Relaxed structures: MnCO3

In MnCO3, every Mn atom was replaced by Co or Cd. Each began in the structure of MnCO3, and the atoms and the lattice relaxed within its symmetry.

CoCO3 (R-3c), spin-polarized, relaxed in PBE (our DFT code):
{"group": "R-3c", "cell": {"a": 4.686, "c": 15.059}, "sites": [["C", "6a", 0, 0, 0.25], ["Co", "6b", 0, 0, 0], ["O", "18e", 0, 0.2765, 0.75]]}

CdCO3 (R-3c), relaxed in PBE (our DFT code):
{"group": "R-3c", "cell": {"a": 4.998, "c": 16.639}, "sites": [["C", "6a", 0, 0, 0.25], ["Cd", "6b", 0, 0, 0], ["O", "18e", 0, 0.2592, 0.25]]}

CdCO3 (R-3c), relaxed in r2SCAN (our DFT code):
{"group": "R-3c", "cell": {"a": 4.944, "c": 16.293}, "sites": [["C", "6a", 0, 0, 0.25], ["Cd", "6b", 0, 0, 0], ["O", "18e", 0, 0.2601, 0.75]]}

CdCO3 (R-3c), relaxed in PBE+U (SIESTA):
{"group": "R-3c", "cell": {"a": 5.001, "c": 16.522}, "sites": [["C", "6a", 0, 0, 0.25], ["Cd", "6b", 0, 0, 0], ["O", "18e", 0, 0.2615, 0.75]]}

CdCO3 (R-3c), held on the lattice of MnCO3, relaxed in PBE (our DFT code):
{"group": "R-3c", "cell": {"a": 4.8, "c": 15.797}, "sites": [["C", "6a", 0, 0, 0.25], ["Cd", "6b", 0, 0, 0], ["O", "18e", 0, 0.2669, 0.75]]}

CdCO3 (R-3c), held on the lattice of MnCO3, relaxed in PBEsol (Quantum ESPRESSO):
{"group": "R-3c", "cell": {"a": 4.744, "c": 15.369}, "sites": [["C", "6a", 0, 0, 0.25], ["Cd", "6b", 0, 0, 0], ["O", "18e", 0, 0.2687, 0.25]]}
